Relaxed structures from a DFT study of Zr on Y's site in Y2O3 (Ia-3)

They can include metastable forms and reference structures, such as a clean host or a free molecule. Learned potentials proposed many of the starting structures, and made any amorphous part.

A periodic cell (O48Y31Zr, charge +1), relaxed in r2SCAN:
80
Lattice="0 0 -10.6087 0 10.6087 0 10.6087 0 0" pbc="T T T"
Y 7.96 2.289 -10.602
Y 2.654 3 -10.581
O 9.199 9.288 -9.689
O 3.832 1.384 -9.569
O 6.812 3.92 -9.572
O 1.489 6.714 -9.569
O 9.685 1.409 -9.291
O 1.039 3.831 -9.226
O 6.35 6.806 -9.242
O 4.221 9.117 -9.236
O 1.317 9.685 -9.203
O 6.713 1.041 -9.12
O 3.924 4.261 -9.116
O 9.232 6.386 -9.122
Y 5.317 2.66 -8.3
Y 0.007 7.961 -8.322
Y 2.998 0.026 -7.957
Y 2.31 5.317 -7.952
Y 7.614 5.314 -7.959
Y 8.319 10.597 -7.965
Y 0.028 2.655 -7.609
Y 5.295 7.956 -7.619
O 1.385 1.041 -6.78
O 9.239 4.255 -6.81
O 3.921 6.355 -6.795
O 6.688 9.57 -6.816
O 4.26 1.495 -6.686
O 6.355 3.817 -6.688
O 1.038 6.812 -6.691
O 9.566 9.118 -6.716
O 9.117 1.374 -6.389
O 1.494 3.925 -6.35
O 6.79 6.685 -6.357
O 3.801 9.24 -6.356
Y -0.001 0 -5.308
Y 5.303 -0.001 -5.305
Y 2.658 2.311 -5.294
Y 7.955 2.992 -5.315
Y 5.302 5.304 -5.308
Y 10.607 5.305 -5.307
Y 2.652 7.617 -5.299
Y 7.949 8.296 -5.321
O 6.806 1.369 -4.258
O 3.816 3.922 -4.256
O 9.11 6.681 -4.263
O 1.489 9.234 -4.226
O 1.04 1.49 -3.896
O 9.569 3.794 -3.922
O 4.252 6.791 -3.926
O 6.348 9.111 -3.929
O 3.919 1.04 -3.797
O 6.685 4.254 -3.82
O 1.368 6.353 -3.805
O 9.223 9.567 -3.832
Y 5.313 2.653 -2.995
Y 10.58 7.953 -3.004
Y 2.992 5.295 -2.655
Y 8.296 5.291 -2.661
Y 7.607 10.582 -2.659
Y 2.287 0.008 -2.649
Y 10.597 2.647 -2.291
Y 5.29 7.949 -2.314
O 1.374 4.223 -1.493
O 6.681 6.348 -1.5
O 3.893 9.567 -1.493
O 9.287 0.923 -1.412
O 6.383 1.491 -1.376
O 4.253 3.8 -1.371
O 9.565 6.78 -1.387
O 0.923 9.198 -1.323
O 9.116 3.895 -1.044
O 3.794 6.688 -1.042
O 6.778 9.224 -1.046
O 1.409 1.32 -0.925
Zr 0.001 0.004 0
Y 5.304 5.304 -0.004
Y 10.607 5.304 -0.003
Y 7.952 7.607 -0.028
Y 2.646 8.319 -0.014
Y 5.304 10.606 -0.002

A periodic cell (O48Y31Zr, charge -1), relaxed in r2SCAN:
80
Lattice="0 0 -10.6087 0 10.6087 0 10.6087 0 0" pbc="T T T"
Y 5.284 5.288 -10.605
Y 7.976 7.655 -10.604
Y 2.531 2.911 -10.465
Zr 0.189 0.189 -10.421
O 3.961 1.407 -9.638
O 6.803 3.938 -9.567
O 1.495 6.711 -9.574
O 9.207 9.302 -9.588
O 9.522 1.458 -9.262
O 0.97 3.962 -9.202
O 6.343 6.827 -9.234
O 4.236 9.143 -9.24
O 1.346 9.523 -9.151
O 6.711 1.034 -9.113
O 3.902 4.257 -9.093
O 9.218 6.388 -9.121
Y 5.325 2.66 -8.314
Y 10.607 7.96 -8.306
Y 2.91 0.143 -8.077
Y 7.622 5.316 -7.954
Y 8.309 10.598 -7.957
Y 2.294 5.326 -7.949
Y 0.143 2.532 -7.699
Y 5.269 7.986 -7.613
O 9.241 4.276 -6.812
O 3.924 6.359 -6.786
O 6.681 9.566 -6.803
O 4.257 1.515 -6.706
O 6.359 3.822 -6.684
O 1.042 6.805 -6.671
O 9.559 9.104 -6.67
O 1.407 0.972 -6.648
O 9.143 1.369 -6.374
O 1.514 3.903 -6.352
O 6.789 6.694 -6.343
O 3.798 9.241 -6.333
Y 5.288 0.004 -5.324
Y 2.661 2.296 -5.284
Y 7.986 2.996 -5.339
Y 0.004 5.285 -5.32
Y 5.304 5.304 -5.305
Y 2.655 7.622 -5.292
Y 7.952 8.298 -5.295
Y 10.604 10.603 -5.275
O 6.827 1.375 -4.267
O 9.128 6.688 -4.256
O 3.822 3.925 -4.25
O 1.487 9.22 -4.223
O 1.036 1.497 -3.898
O 9.566 3.806 -3.927
O 4.265 6.789 -3.915
O 6.353 9.127 -3.921
O 3.939 1.043 -3.804
O 6.694 4.267 -3.821
O 1.376 6.343 -3.781
O 9.231 9.554 -3.79
Y 5.317 2.657 -2.987
Y 0.006 7.977 -2.954
Y 8.298 5.313 -2.657
Y 7.654 0.006 -2.632
Y 2.997 5.27 -2.622
Y 2.303 10.607 -2.65
Y 10.598 2.651 -2.299
Y 5.312 7.952 -2.311
O 1.369 4.235 -1.466
O 6.688 6.352 -1.482
O 3.939 9.56 -1.504
O 9.302 1.022 -1.4
O 6.386 1.488 -1.39
O 4.274 3.797 -1.368
O 9.553 6.819 -1.378
O 1.023 9.209 -1.308
O 1.46 1.347 -1.086
O 6.816 9.231 -1.056
O 9.105 3.939 -1.048
O 3.807 6.682 -1.042
Y 7.959 2.302 -0.002
Y 10.602 5.335 -0.005
Y 2.652 8.31 -0.01
Y 5.334 10.604 -0.006

A periodic cell (O48Y31Zr, atomic moments summing to 0.6 μB), relaxed in r2SCAN:
80
Lattice="0 0 -10.6087 0 10.6087 0 10.6087 0 0" pbc="T T T"
Y 2.603 2.957 -10.564
Zr 0.107 0.104 -10.512
O 3.873 1.382 -9.605
O 6.8 3.924 -9.577
O 1.491 6.693 -9.584
O 9.21 9.296 -9.633
O 9.556 1.447 -9.271
O 1.011 3.872 -9.233
O 6.346 6.809 -9.247
O 4.235 9.118 -9.249
O 1.345 9.555 -9.168
O 6.695 1.03 -9.127
O 3.911 4.251 -9.117
O 9.222 6.372 -9.131
Y 5.313 2.65 -8.317
Y 0 7.95 -8.323
Y 2.958 0.048 -8.014
Y 2.301 5.312 -7.964
Y 7.614 5.309 -7.966
Y 8.304 10.589 -7.972
Y 0.053 2.599 -7.658
Y 5.284 7.961 -7.626
O 9.242 4.249 -6.828
O 3.921 6.35 -6.802
O 6.676 9.56 -6.813
O 1.385 1.008 -6.743
O 4.252 1.497 -6.706
O 6.353 3.811 -6.696
O 1.04 6.798 -6.69
O 9.56 9.103 -6.7
O 9.121 1.365 -6.383
O 1.497 3.909 -6.365
O 6.79 6.682 -6.356
O 3.79 9.24 -6.364
Y 2.653 2.299 -5.304
Y 7.965 2.988 -5.331
Y 5.299 5.298 -5.316
Y 10.607 5.293 -5.32
Y 2.65 7.612 -5.305
Y 7.95 8.295 -5.315
Y 5.294 10.607 -5.32
Y 10.603 10.599 -5.305
O 6.811 1.368 -4.271
O 3.812 3.919 -4.264
O 9.12 6.685 -4.266
O 1.486 9.22 -4.242
O 1.034 1.49 -3.922
O 9.563 3.8 -3.939
O 4.26 6.79 -3.932
O 6.35 9.118 -3.929
O 3.925 1.04 -3.814
O 6.685 4.258 -3.828
O 1.37 6.343 -3.804
O 9.227 9.559 -3.818
Y 5.311 2.65 -3.003
Y 10.601 7.968 -2.979
Y 2.992 5.284 -2.651
Y 8.298 5.298 -2.667
Y 2.293 10.607 -2.664
Y 7.636 10.599 -2.646
Y 10.592 2.642 -2.312
Y 5.301 7.948 -2.318
O 1.368 4.231 -1.497
O 6.688 6.347 -1.497
O 3.915 9.558 -1.511
O 9.297 0.982 -1.407
O 6.372 1.484 -1.395
O 4.251 3.786 -1.375
O 9.559 6.796 -1.389
O 0.985 9.207 -1.321
O 1.45 1.345 -1.059
O 9.107 3.914 -1.055
O 3.803 6.676 -1.052
O 6.796 9.227 -1.056
Y 7.951 2.292 -0.01
Y 5.295 5.293 -0.01
Y 10.602 5.31 -0.015
Y 7.969 7.636 -0.017
Y 2.645 8.303 -0.024
Y 5.309 10.601 -0.016

A periodic cell (O48Y31Zr, charge +1), relaxed in r2SCAN:
80
Lattice="0 0 -10.6087 0 10.6087 0 10.6087 0 0" pbc="T T T"
Y 0.008 0.027 -10.607
Y 2.659 8.314 -10.605
O 6.791 3.93 -9.563
O 1.492 6.712 -9.556
O 9.151 9.239 -9.564
O 3.721 1.309 -9.466
O 9.558 1.498 -9.232
O 1.037 3.824 -9.236
O 6.331 6.817 -9.236
O 4.221 9.199 -9.174
O 6.669 1.049 -9.119
O 3.922 4.238 -9.117
O 9.228 6.363 -9.106
O 1.463 9.649 -9.035
Y 5.308 2.658 -8.298
Y 0.005 7.959 -8.29
Zr 3.019 0 -7.959
Y 8.301 0 -7.959
Y 2.306 5.305 -7.959
Y 7.613 5.303 -7.96
Y 0.005 2.65 -7.626
Y 5.307 7.95 -7.621
O 1.464 0.962 -6.883
O 9.228 4.247 -6.81
O 3.922 6.37 -6.801
O 6.669 9.559 -6.802
O 4.22 1.411 -6.745
O 6.33 3.791 -6.682
O 1.037 6.785 -6.681
O 9.558 9.111 -6.686
O 3.72 9.298 -6.454
O 9.152 1.369 -6.353
O 1.492 3.898 -6.361
O 6.791 6.679 -6.357
Y 2.658 2.295 -5.313
Y 7.963 2.989 -5.309
Y 5.302 5.308 -5.304
Y 10.604 5.293 -5.305
Y 2.631 7.607 -5.308
Y 7.958 8.291 -5.306
Y 0.008 10.582 -5.311
Y 5.315 10.603 -5.302
O 6.789 1.367 -4.278
O 3.807 3.917 -4.273
O 9.12 6.681 -4.262
O 1.502 9.225 -4.25
O 1.049 1.491 -3.96
O 9.56 3.807 -3.931
O 4.253 6.806 -3.933
O 6.341 9.116 -3.931
O 3.931 1.036 -3.834
O 6.68 4.255 -3.818
O 1.379 6.347 -3.821
O 9.238 9.566 -3.819
Y 5.301 2.655 -3.002
Y 0 7.952 -2.988
Y 2.314 0.001 -2.655
Y 7.617 0 -2.654
Y 2.995 5.304 -2.655
Y 8.295 5.305 -2.655
Y 0 2.657 -2.32
Y 5.302 7.955 -2.307
O 9.238 1.043 -1.49
O 1.379 4.263 -1.486
O 6.679 6.353 -1.49
O 3.93 9.573 -1.476
O 6.342 1.493 -1.379
O 4.254 3.803 -1.375
O 9.56 6.802 -1.377
O 1.049 9.118 -1.349
O 1.502 1.383 -1.058
O 9.119 3.929 -1.048
O 3.807 6.693 -1.037
O 6.79 9.242 -1.031
Y 5.315 0.007 -0.009
Y 7.958 2.318 -0.003
Y 2.631 3.002 -0.002
Y 5.303 5.302 -0.005
Y 10.603 5.316 -0.002
Y 7.963 7.62 0

A periodic cell (O48Y31Zr, charge -1), relaxed in r2SCAN:
80
Lattice="0 0 -10.6087 0 10.6087 0 10.6087 0 0" pbc="T T T"
Y 7.949 7.64 -10.599
Y 2.665 8.32 -10.599
Y 0.108 0.125 -10.515
Y 2.526 2.93 -10.475
O 3.932 1.382 -9.643
O 6.785 3.947 -9.575
O 1.485 6.729 -9.574
O 9.153 9.259 -9.559
O 9.482 1.528 -9.231
O 0.939 3.967 -9.217
O 6.302 6.838 -9.24
O 4.186 9.265 -9.181
O 6.697 1.045 -9.125
O 3.896 4.256 -9.105
O 9.203 6.386 -9.115
O 1.442 9.553 -9.028
Y 5.32 2.664 -8.335
Y 10.605 7.966 -8.292
Zr 2.816 0.3 -8.201
Y 8.305 0.008 -7.962
Y 2.275 5.315 -7.958
Y 7.604 5.321 -7.96
Y 0.137 2.542 -7.701
Y 5.233 8.01 -7.605
O 4.157 1.424 -6.832
O 9.217 4.273 -6.818
O 3.904 6.338 -6.8
O 6.68 9.57 -6.818
O 1.444 0.878 -6.717
O 6.327 3.791 -6.691
O 1.024 6.787 -6.677
O 9.553 9.103 -6.673
O 9.159 1.365 -6.356
O 1.496 3.886 -6.354
O 6.765 6.691 -6.353
O 3.84 9.171 -6.239
Y 5.27 10.586 -5.354
Y 2.651 2.275 -5.315
Y 7.981 2.989 -5.341
Y 5.287 5.298 -5.315
Y 10.594 5.278 -5.33
Y 2.643 7.603 -5.291
Y 7.941 8.293 -5.311
Y 10.601 10.58 -5.281
O 6.801 1.378 -4.29
O 3.802 3.905 -4.274
O 9.111 6.681 -4.27
O 1.474 9.204 -4.225
O 1.034 1.496 -3.952
O 9.553 3.809 -3.939
O 4.256 6.764 -3.912
O 6.34 9.124 -3.94
O 3.931 1.039 -3.848
O 6.678 4.261 -3.831
O 1.36 6.318 -3.789
O 9.221 9.546 -3.799
Y 5.3 2.651 -3.001
Y 0.002 7.954 -2.973
Y 7.626 0.017 -2.668
Y 8.282 5.311 -2.666
Y 2.318 10.601 -2.666
Y 2.99 5.268 -2.626
Y 10.608 2.663 -2.326
Y 5.302 7.949 -2.326
O 9.249 1.067 -1.485
O 1.358 4.263 -1.467
O 6.668 6.348 -1.495
O 3.947 9.564 -1.5
O 6.361 1.489 -1.399
O 4.265 3.8 -1.378
O 9.525 6.829 -1.386
O 1.062 9.133 -1.335
O 1.517 1.398 -1.155
O 9.101 3.953 -1.061
O 6.816 9.229 -1.069
O 3.799 6.693 -1.036
Y 7.955 2.327 -0.018
Y 5.27 5.294 -0.007
Y 10.59 5.351 -0.018
Y 5.352 10.598 -0.012

A periodic cell (O48Y31Zr, charge -1, atomic moments summing to 1.1 μB), relaxed in r2SCAN:
80
Lattice="0 0 -10.6087 0 10.6087 0 10.6087 0 0" pbc="T T T"
Y 0.097 0.098 -10.543
Y 2.574 2.944 -10.523
Y 7.879 7.695 -10.517
Y 5.435 10.514 -10.53
O 6.784 3.932 -9.583
O 1.484 6.714 -9.571
O 9.271 9.244 -9.617
O 3.874 1.311 -9.542
O 9.507 1.497 -9.233
O 0.976 3.915 -9.227
O 6.256 6.705 -9.228
O 4.127 9.221 -9.174
O 6.697 1.132 -9.1
O 3.89 4.234 -9.111
O 9.196 6.382 -9.097
O 1.455 9.581 -9.025
Y 5.309 2.668 -8.313
Y 0.007 7.964 -8.302
Zr 2.94 0.126 -8.066
Y 2.296 5.321 -7.961
Y 7.599 5.3 -7.964
Y 8.242 10.522 -8.038
Y 0.071 2.562 -7.667
Y 5.359 8.057 -7.69
O 4.181 1.459 -6.769
O 9.235 4.238 -6.826
O 3.928 6.39 -6.824
O 1.443 0.906 -6.738
O 6.328 3.806 -6.683
O 1.036 6.786 -6.68
O 9.541 9.087 -6.692
O 6.666 9.618 -6.702
O 3.701 9.335 -6.455
O 9.136 1.353 -6.361
O 1.496 3.892 -6.363
O 6.792 6.703 -6.364
Y 5.263 0.004 -5.316
Y 2.64 2.29 -5.301
Y 7.971 2.982 -5.336
Y 5.29 5.329 -5.328
Y 10.594 5.288 -5.325
Y 2.647 7.638 -5.342
Y 7.937 8.308 -5.298
Y 10.589 10.581 -5.307
O 6.77 1.388 -4.288
O 3.806 3.925 -4.276
O 9.115 6.682 -4.265
O 1.49 9.216 -4.241
O 1.026 1.491 -3.947
O 9.553 3.813 -3.937
O 4.243 6.809 -3.946
O 6.307 9.13 -3.942
O 3.917 1.057 -3.82
O 6.673 4.274 -3.822
O 1.371 6.341 -3.824
O 9.225 9.552 -3.808
Y 5.301 2.656 -2.986
Y 10.603 7.956 -2.971
Y 7.624 0.022 -2.672
Y 2.98 5.29 -2.651
Y 2.326 10.598 -2.652
Y 8.282 5.329 -2.646
Y 10.608 2.666 -2.325
Y 5.3 7.954 -2.324
O 9.26 1.061 -1.492
O 1.362 4.272 -1.473
O 6.658 6.348 -1.481
O 3.956 9.557 -1.474
O 6.365 1.481 -1.379
O 4.221 3.772 -1.373
O 9.527 6.837 -1.37
O 1.067 9.135 -1.351
O 6.834 9.22 -1.156
O 1.53 1.402 -1.13
O 9.106 3.95 -1.057
O 3.788 6.678 -1.051
Y 7.957 2.325 -0.012
Y 5.274 5.273 -0.019
Y 10.574 5.352 -0.009
Y 2.657 8.312 -0.003

A periodic cell (O48Y31Zr, charge -3, atomic moments summing to 1.2 μB), relaxed in r2SCAN:
80
Lattice="0 0 -10.6087 0 10.6087 0 10.6087 0 0" pbc="T T T"
Y 7.929 2.334 -10.594
Y 7.954 7.652 -10.597
Y 2.67 8.318 -10.589
Y 5.356 10.604 -10.594
Y 0.121 0.131 -10.508
Y 2.508 2.936 -10.454
O 3.935 1.402 -9.735
O 6.76 3.958 -9.574
O 1.497 6.716 -9.579
O 9.148 9.26 -9.547
O 6.316 6.855 -9.253
O 9.472 1.529 -9.227
O 0.887 3.975 -9.205
O 3.877 4.357 -9.231
O 4.205 9.252 -9.194
O 6.685 1.048 -9.102
O 9.206 6.397 -9.115
O 1.43 9.53 -9.056
Y 5.166 2.737 -8.268
Y 0.03 7.954 -8.288
Zr 2.795 0.361 -8.22
Y 8.296 0.017 -7.958
Y 7.605 5.315 -7.961
Y 2.325 5.197 -7.878
Y 0.159 2.536 -7.7
Y 5.23 8.016 -7.599
O 4.28 1.273 -6.825
O 9.206 4.305 -6.805
O 3.885 6.405 -6.826
O 6.708 9.548 -6.81
O 1.441 0.835 -6.721
O 6.418 3.772 -6.715
O 1.024 6.769 -6.667
O 9.564 9.091 -6.664
O 9.167 1.362 -6.352
O 6.75 6.671 -6.365
O 1.371 3.882 -6.258
O 3.899 9.122 -6.156
Y 2.746 2.333 -5.458
Y 5.191 5.192 -5.408
Y 7.986 2.988 -5.348
Y 10.567 5.291 -5.317
Y 2.646 7.598 -5.287
Y 7.939 8.272 -5.317
Y 0.008 10.596 -5.274
Y 5.297 10.569 -5.34
O 6.83 1.367 -4.272
O 3.771 3.888 -4.183
O 9.091 6.691 -4.245
O 1.478 9.209 -4.22
O 1.039 1.51 -3.964
O 3.949 1.045 -3.869
O 9.53 3.82 -3.923
O 4.241 6.736 -3.921
O 6.375 9.1 -3.925
O 6.66 4.243 -3.845
O 1.342 6.332 -3.766
O 9.23 9.55 -3.796
Y 5.295 2.648 -2.991
Y 0.002 7.968 -2.961
Y 2.329 0.029 -2.691
Y 7.639 0.013 -2.653
Y 8.259 5.307 -2.67
Y 2.984 5.263 -2.617
Y 0.005 2.665 -2.339
Y 5.296 7.946 -2.348
O 9.245 1.085 -1.487
O 1.342 4.27 -1.461
O 6.675 6.37 -1.514
O 3.955 9.571 -1.519
O 6.371 1.487 -1.393
O 4.29 3.815 -1.391
O 9.524 6.836 -1.383
O 1.075 9.141 -1.345
O 1.508 1.408 -1.175
O 9.082 3.962 -1.053
O 3.806 6.709 -1.055
O 6.821 9.23 -1.07
Y 5.279 5.305 -0.029
Y 10.599 5.363 -0.006

A periodic cell (O48Y31Zr, charge -2, atomic moments summing to 0.6 μB), relaxed in r2SCAN:
80
Lattice="0 0 -10.6087 0 10.6087 0 10.6087 0 0" pbc="T T T"
Y 5.281 5.279 -10.592
Y 7.966 7.624 -10.586
Y 0.126 0.113 -10.502
Y 2.544 2.915 -10.47
O 3.933 1.351 -9.608
O 6.794 3.925 -9.556
O 1.509 6.713 -9.577
O 9.174 9.25 -9.537
O 9.492 1.511 -9.218
O 0.96 3.956 -9.215
O 6.308 6.836 -9.229
O 4.214 9.237 -9.199
O 6.706 1.028 -9.113
O 3.908 4.229 -9.082
O 9.226 6.375 -9.115
O 1.472 9.531 -9.024
Y 5.338 2.657 -8.307
Y 0.013 7.957 -8.279
Zr 2.874 0.233 -8.148
Y 2.309 5.312 -7.951
Y 7.626 5.306 -7.956
Y 8.309 10.588 -7.935
Y 0.162 2.521 -7.698
Y 5.254 7.999 -7.614
O 4.172 1.451 -6.81
O 9.242 4.265 -6.816
O 3.937 6.357 -6.782
O 6.672 9.56 -6.796
O 1.464 0.866 -6.695
O 6.356 3.802 -6.672
O 1.055 6.773 -6.684
O 9.558 9.078 -6.655
O 9.175 1.349 -6.351
O 1.528 3.873 -6.367
O 6.799 6.697 -6.425
O 3.776 9.238 -6.331
Y 5.272 10.603 -5.355
Y 2.661 2.286 -5.297
Y 7.998 2.979 -5.338
Y 0.021 5.264 -5.327
Y 2.652 7.614 -5.304
Y 10.6 10.559 -5.278
Y 5.386 5.379 -5.226
Y 7.884 8.233 -5.218
O 6.809 1.376 -4.301
O 3.83 3.919 -4.253
O 9.239 6.686 -4.317
O 1.487 9.205 -4.221
O 1.034 1.496 -3.944
O 9.567 3.814 -3.942
O 4.193 6.795 -3.904
O 6.289 9.23 -3.926
O 3.929 1.045 -3.846
O 6.707 4.18 -3.806
O 1.387 6.311 -3.789
O 9.22 9.535 -3.777
Y 5.308 2.644 -2.995
Y 0.026 7.945 -2.977
Y 7.629 0.018 -2.665
Y 8.248 5.389 -2.728
Y 2.335 10.594 -2.656
Y 2.996 5.266 -2.622
Y 5.404 7.874 -2.371
Y 10.602 2.674 -2.322
O 9.261 1.069 -1.478
O 1.367 4.256 -1.464
O 3.972 9.556 -1.51
O 6.371 1.48 -1.389
O 4.275 3.781 -1.359
O 6.7 6.289 -1.374
O 9.543 6.834 -1.391
O 1.089 9.125 -1.329
O 1.526 1.393 -1.147
O 9.101 3.955 -1.056
O 6.846 9.213 -1.065
O 3.83 6.671 -1.037
Y 7.971 2.321 -0.012
Y 10.593 5.336 -0.025
Y 2.699 8.301 -0.008
Y 5.359 10.578 -0.023

A periodic cell (O48Y31Zr, charge -2, atomic moments summing to 1.7 μB), relaxed in r2SCAN:
80
Lattice="0 0 -10.6087 0 10.6087 0 10.6087 0 0" pbc="T T T"
Y 5.286 5.261 -10.601
Y 0.099 0.079 -10.545
Y 2.588 2.937 -10.524
Y 7.897 7.668 -10.511
Y 5.437 10.501 -10.543
O 6.793 3.911 -9.562
O 1.507 6.705 -9.575
O 9.278 9.233 -9.599
O 3.88 1.3 -9.531
O 9.524 1.485 -9.228
O 0.99 3.906 -9.226
O 6.265 6.699 -9.211
O 4.145 9.21 -9.178
O 6.71 1.108 -9.086
O 3.902 4.207 -9.091
O 9.219 6.371 -9.097
O 1.471 9.576 -9.027
Y 5.331 2.66 -8.289
Y 0.022 7.956 -8.292
Zr 2.954 0.108 -8.058
Y 2.33 5.316 -7.954
Y 7.619 5.287 -7.962
Y 8.259 10.504 -8.005
Y 0.08 2.557 -7.664
Y 5.37 8.042 -7.682
O 4.179 1.47 -6.767
O 9.262 4.223 -6.828
O 3.956 6.398 -6.804
O 1.453 0.9 -6.739
O 6.359 3.811 -6.662
O 1.069 6.774 -6.689
O 9.554 9.064 -6.676
O 6.674 9.599 -6.688
O 3.707 9.341 -6.455
O 9.15 1.341 -6.353
O 1.526 3.881 -6.375
O 6.831 6.706 -6.434
Y 5.277 0.02 -5.321
Y 2.654 2.3 -5.291
Y 7.987 2.973 -5.325
Y 0.021 5.279 -5.325
Y 2.663 7.635 -5.34
Y 10.589 10.56 -5.304
Y 5.392 5.402 -5.236
Y 7.882 8.247 -5.208
O 6.786 1.389 -4.29
O 3.832 3.931 -4.252
O 9.239 6.688 -4.31
O 1.503 9.218 -4.239
O 1.031 1.493 -3.944
O 9.569 3.82 -3.943
O 4.184 6.821 -3.928
O 6.268 9.235 -3.921
O 3.92 1.062 -3.823
O 6.701 4.189 -3.791
O 1.394 6.325 -3.817
O 9.226 9.545 -3.789
Y 5.309 2.644 -2.976
Y 0.021 7.949 -2.98
Y 7.623 0.021 -2.666
Y 8.246 5.406 -2.706
Y 2.989 5.285 -2.643
Y 2.349 10.592 -2.647
Y 5.401 7.881 -2.37
Y 10.601 2.676 -2.323
O 9.27 1.061 -1.484
O 1.369 4.262 -1.471
O 3.98 9.544 -1.484
O 6.378 1.471 -1.365
O 4.233 3.757 -1.354
O 6.689 6.298 -1.364
O 9.55 6.843 -1.381
O 1.093 9.129 -1.347
O 1.534 1.393 -1.122
O 9.105 3.953 -1.054
O 6.862 9.202 -1.145
O 3.82 6.66 -1.046
Y 7.971 2.324 -0.004
Y 10.577 5.342 -0.019
Y 2.693 8.298 -0.018

A periodic cell (O48Y31Zr, atomic moments summing to 0.6 μB), relaxed in r2SCAN:
80
Lattice="0 0 -10.6087 0 10.6087 0 10.6087 0 0" pbc="T T T"
Y 7.955 7.634 -10.607
Y 2.658 8.315 -10.606
Y 0.074 0.088 -10.538
Y 2.577 2.961 -10.532
O 3.856 1.332 -9.555
O 6.787 3.943 -9.574
O 1.486 6.719 -9.569
O 9.154 9.254 -9.562
O 9.51 1.516 -9.224
O 0.988 3.914 -9.226
O 6.308 6.834 -9.239
O 4.204 9.236 -9.188
O 6.687 1.046 -9.127
O 3.907 4.247 -9.103
O 9.211 6.379 -9.113
O 1.459 9.574 -9.027
Y 5.319 2.663 -8.32
Y 10.608 7.965 -8.292
Zr 2.943 0.131 -8.064
Y 8.298 0.004 -7.958
Y 2.288 5.318 -7.96
Y 7.612 5.311 -7.961
Y 0.093 2.576 -7.662
Y 5.262 7.985 -7.625
O 4.192 1.444 -6.785
O 9.235 4.245 -6.828
O 3.91 6.374 -6.802
O 6.657 9.566 -6.811
O 1.45 0.901 -6.735
O 6.33 3.799 -6.689
O 1.028 6.79 -6.679
O 9.546 9.104 -6.677
O 3.69 9.319 -6.454
O 9.154 1.367 -6.353
O 1.503 3.891 -6.361
O 6.774 6.689 -6.361
Y 2.646 2.283 -5.303
Y 7.971 2.991 -5.332
Y 5.291 5.31 -5.311
Y 10.599 5.283 -5.322
Y 2.631 7.632 -5.319
Y 7.941 8.294 -5.307
Y 5.272 10.6 -5.338
Y 10.602 10.581 -5.286
O 6.78 1.372 -4.3
O 3.803 3.919 -4.27
O 9.113 6.679 -4.273
O 1.485 9.216 -4.232
O 1.033 1.494 -3.941
O 9.556 3.807 -3.937
O 4.246 6.807 -3.938
O 6.32 9.127 -3.946
O 3.925 1.036 -3.839
O 6.675 4.263 -3.827
O 1.374 6.339 -3.819
O 9.218 9.548 -3.801
Y 5.295 2.658 -3.005
Y 10.607 7.952 -2.981
Y 7.618 0.012 -2.666
Y 8.288 5.309 -2.663
Y 2.31 10.606 -2.655
Y 2.987 5.291 -2.644
Y 10.605 2.661 -2.319
Y 5.3 7.953 -2.319
O 9.246 1.05 -1.48
O 1.37 4.264 -1.476
O 6.67 6.348 -1.494
O 3.937 9.568 -1.494
O 6.352 1.498 -1.397
O 4.245 3.791 -1.366
O 9.54 6.817 -1.384
O 1.05 9.129 -1.338
O 1.513 1.394 -1.107
O 9.108 3.942 -1.054
O 6.806 9.236 -1.059
O 3.801 6.691 -1.042
Y 5.335 0.003 -0.023
Y 7.957 2.321 -0.011
Y 5.282 5.297 -0.008
Y 10.593 5.336 -0.01
